Relaxed structures: Sb2Se2Te

In Sb2Se2Te, one Te atom in 7 was replaced by S, Br or I. All runs used one cell of 35 atoms, in which the atoms and the lattice relaxed.

Sb2Se2Te (R3m), relaxed in r2SCAN+D3(BJ):
{"group": "R3m", "cell": {"a": 4.112, "c": 29.567}, "sites": [["Sb", "3a", 0, 0, 0.0013], ["Sb", "3a", 0, 0, 0.2108], ["Se", "3a", 0, 0, 0.6052], ["Se", "3a", 0, 0, 0.8267], ["Te", "3a", 0, 0, 0.3943]]}

Sb2Se2Te (R3m), relaxed in rVV10:
{"group": "R3m", "cell": {"a": 4.213, "c": 29.388}, "sites": [["Sb", "3a", 0, 0, 0.0032], ["Sb", "3a", 0, 0, 0.2092], ["Se", "3a", 0, 0, 0.6051], ["Se", "3a", 0, 0, 0.8236], ["Te", "3a", 0, 0, 0.3973]]}

Sb2Se2Te (R3m), relaxed in HSE06+D3(BJ):
{"group": "R3m", "cell": {"a": 4.051, "c": 28.463}, "sites": [["Sb", "3a", 0, 0, 0.7906], ["Sb", "3a", 0, 0, 0.9971], ["Se", "3a", 0, 0, 0.1768], ["Se", "3a", 0, 0, 0.395], ["Te", "3a", 0, 0, 0.6023]]}

S substituting for Te in Sb2Se2Te (R3m), 1 in 7, relaxed in r2SCAN+D3(BJ):
{"group": "R3", "cell": {"a": 10.828, "c": 29.593}, "sites": [["S", "3a", 0, 0, 0.2368], ["Sb", "3a", 0, 0, 0.0677], ["Sb", "3a", 0, 0, 0.8589], ["Sb", "9b", 0.0499, 0.2386, 0.7349], ["Sb", "9b", 0.05, 0.2393, 0.5276], ["Sb", "9b", 0.1448, 0.712, 0.0678], ["Sb", "9b", 0.1497, 0.7134, 0.8576], ["Se", "3a", 0, 0, 0.4618], ["Se", "3a", 0, 0, 0.6836], ["Se", "9b", 0.046, 0.2339, 0.3501], ["Se", "9b", 0.0473, 0.2395, 0.1295], ["Se", "9b", 0.1405, 0.7097, 0.4633], ["Se", "9b", 0.1443, 0.7165, 0.6836], ["Te", "9b", 0.0502, 0.2415, 0.9191], ["Te", "9b", 0.1426, 0.7185, 0.2528]]}

S substituting for Te in Sb2Se2Te (R3m), 1 in 7, relaxed in rVV10:
{"group": "R3", "cell": {"a": 11.092, "c": 29.362}, "sites": [["S", "3a", 0, 0, 0.1883], ["Sb", "3a", 0, 0, 0.3623], ["Sb", "3a", 0, 0, 0.5675], ["Sb", "9b", 0.0456, 0.8109, 0.029], ["Sb", "9b", 0.0465, 0.8166, 0.2354], ["Sb", "9b", 0.1435, 0.4283, 0.3621], ["Sb", "9b", 0.1443, 0.4274, 0.5662], ["Se", "3a", 0, 0, 0.7482], ["Se", "3a", 0, 0, 0.9665], ["Se", "9b", 0.0427, 0.8064, 0.6319], ["Se", "9b", 0.0496, 0.8105, 0.4148], ["Se", "9b", 0.1412, 0.4271, 0.9661], ["Se", "9b", 0.1453, 0.4324, 0.7484], ["Te", "9b", 0.0517, 0.8094, 0.8396], ["Te", "9b", 0.1419, 0.4251, 0.1731]]}

S substituting for Te in Sb2Se2Te (R3m), 1 in 7, relaxed in HSE06+D3(BJ):
{"group": "R3", "cell": {"a": 10.668, "c": 28.501}, "sites": [["S", "3a", 0, 0, 0.812], ["Sb", "3a", 0, 0, 0.4319], ["Sb", "3a", 0, 0, 0.6382], ["Sb", "9b", 0.0488, 0.2383, 0.3049], ["Sb", "9b", 0.05, 0.2392, 0.1001], ["Sb", "9b", 0.1444, 0.7124, 0.6379], ["Sb", "9b", 0.1493, 0.7134, 0.4311], ["Se", "3a", 0, 0, 0.0336], ["Se", "3a", 0, 0, 0.2515], ["Se", "9b", 0.0458, 0.2333, 0.9179], ["Se", "9b", 0.0474, 0.2398, 0.7007], ["Se", "9b", 0.1403, 0.7096, 0.0346], ["Se", "9b", 0.1442, 0.7162, 0.2518], ["Te", "9b", 0.0501, 0.2411, 0.4939], ["Te", "9b", 0.1427, 0.7181, 0.8275]]}

Br substituting for Te in Sb2Se2Te (R3m), 1 in 7, relaxed in r2SCAN+D3(BJ):
{"group": "R3", "cell": {"a": 10.971, "c": 29.402}, "sites": [["Br", "3a", 0, 0, 0.8931], ["Sb", "3a", 0, 0, 0.0736], ["Sb", "3a", 0, 0, 0.2827], ["Sb", "9b", 0.049, 0.8006, 0.9547], ["Sb", "9b", 0.0513, 0.8144, 0.7405], ["Sb", "9b", 0.1385, 0.4234, 0.0779], ["Sb", "9b", 0.1412, 0.4277, 0.2824], ["Se", "3a", 0, 0, 0.4594], ["Se", "3a", 0, 0, 0.6826], ["Se", "9b", 0.0391, 0.7991, 0.3429], ["Se", "9b", 0.0554, 0.8144, 0.125], ["Se", "9b", 0.1405, 0.4301, 0.4587], ["Se", "9b", 0.1426, 0.4252, 0.6817], ["Te", "9b", 0.0468, 0.8071, 0.5581], ["Te", "9b", 0.1431, 0.4272, 0.8916]]}

Br substituting for Te in Sb2Se2Te (R3m), 1 in 7, relaxed in rVV10:
{"group": "R3", "cell": {"a": 11.229, "c": 29.156}, "sites": [["Br", "3a", 0, 0, 0.7493], ["Sb", "3a", 0, 0, 0.1372], ["Sb", "3a", 0, 0, 0.9325], ["Sb", "9b", 0.0491, 0.8134, 0.5997], ["Sb", "9b", 0.0494, 0.8009, 0.8107], ["Sb", "9b", 0.1398, 0.4237, 0.9362], ["Sb", "9b", 0.1411, 0.4286, 0.1376], ["Se", "3a", 0, 0, 0.319], ["Se", "3a", 0, 0, 0.5391], ["Se", "9b", 0.0393, 0.8003, 0.2007], ["Se", "9b", 0.0535, 0.8125, 0.9854], ["Se", "9b", 0.1427, 0.4299, 0.319], ["Se", "9b", 0.143, 0.4272, 0.5384], ["Te", "9b", 0.0468, 0.8071, 0.4121], ["Te", "9b", 0.1431, 0.426, 0.7453]]}

Br substituting for Te in Sb2Se2Te (R3m), 1 in 7, relaxed in HSE06+D3(BJ):
{"group": "R3", "cell": {"a": 10.807, "c": 28.258}, "sites": [["Br", "3a", 0, 0, 0.1773], ["Sb", "3a", 0, 0, 0.3608], ["Sb", "3a", 0, 0, 0.5666], ["Sb", "9b", 0.0497, 0.8008, 0.2393], ["Sb", "9b", 0.0499, 0.8134, 0.0279], ["Sb", "9b", 0.1397, 0.4249, 0.3643], ["Sb", "9b", 0.1415, 0.4291, 0.5667], ["Se", "3a", 0, 0, 0.7483], ["Se", "3a", 0, 0, 0.9673], ["Se", "9b", 0.0412, 0.8019, 0.6297], ["Se", "9b", 0.0533, 0.8125, 0.414], ["Se", "9b", 0.1421, 0.4264, 0.9672], ["Se", "9b", 0.1424, 0.4296, 0.7477], ["Te", "9b", 0.0461, 0.8069, 0.8402], ["Te", "9b", 0.1436, 0.4271, 0.1736]]}

I substituting for Te in Sb2Se2Te (R3m), 1 in 7, relaxed in r2SCAN+D3(BJ):
{"group": "R3", "cell": {"a": 11.007, "c": 29.456}, "sites": [["I", "3a", 0, 0, 0.1116], ["Sb", "3a", 0, 0, 0.7165], ["Sb", "3a", 0, 0, 0.9264], ["Sb", "9b", 0.046, 0.2381, 0.3834], ["Sb", "9b", 0.0501, 0.243, 0.5892], ["Sb", "9b", 0.1311, 0.7159, 0.7112], ["Sb", "9b", 0.1478, 0.719, 0.9264], ["Se", "3a", 0, 0, 0.3179], ["Se", "3a", 0, 0, 0.5414], ["Se", "9b", 0.0455, 0.2403, 0.209], ["Se", "9b", 0.0502, 0.24, 0.9852], ["Se", "9b", 0.1351, 0.7102, 0.323], ["Se", "9b", 0.1462, 0.7199, 0.5422], ["Te", "9b", 0.0484, 0.238, 0.7742], ["Te", "9b", 0.1401, 0.7115, 0.1078]]}

I substituting for Te in Sb2Se2Te (R3m), 1 in 7, relaxed in rVV10:
{"group": "R3", "cell": {"a": 11.259, "c": 29.238}, "sites": [["I", "3a", 0, 0, 0.8271], ["Sb", "3a", 0, 0, 0.4333], ["Sb", "3a", 0, 0, 0.6389], ["Sb", "9b", 0.0452, 0.2375, 0.0998], ["Sb", "9b", 0.0507, 0.2426, 0.3022], ["Sb", "9b", 0.1312, 0.7163, 0.4267], ["Sb", "9b", 0.1466, 0.7169, 0.6387], ["Se", "3a", 0, 0, 0.0326], ["Se", "3a", 0, 0, 0.2527], ["Se", "9b", 0.0473, 0.2404, 0.9202], ["Se", "9b", 0.0489, 0.2387, 0.6998], ["Se", "9b", 0.1366, 0.7106, 0.0367], ["Se", "9b", 0.1448, 0.7183, 0.2531], ["Te", "9b", 0.0496, 0.2392, 0.4919], ["Te", "9b", 0.1401, 0.7117, 0.8253]]}

I substituting for Te in Sb2Se2Te (R3m), 1 in 7, relaxed in HSE06+D3(BJ):
{"group": "R3", "cell": {"a": 10.827, "c": 28.354}, "sites": [["I", "3a", 0, 0, 0.1729], ["Sb", "3a", 0, 0, 0.3611], ["Sb", "3a", 0, 0, 0.5674], ["Sb", "9b", 0.05, 0.7982, 0.2401], ["Sb", "9b", 0.0505, 0.8133, 0.0276], ["Sb", "9b", 0.1409, 0.4294, 0.5673], ["Sb", "9b", 0.1415, 0.4249, 0.364], ["Se", "3a", 0, 0, 0.7478], ["Se", "3a", 0, 0, 0.9672], ["Se", "9b", 0.0454, 0.805, 0.6304], ["Se", "9b", 0.0516, 0.8116, 0.4137], ["Se", "9b", 0.1399, 0.4263, 0.7467], ["Se", "9b", 0.1431, 0.4274, 0.967], ["Te", "9b", 0.0449, 0.8065, 0.8409], ["Te", "9b", 0.144, 0.4281, 0.1743]]}
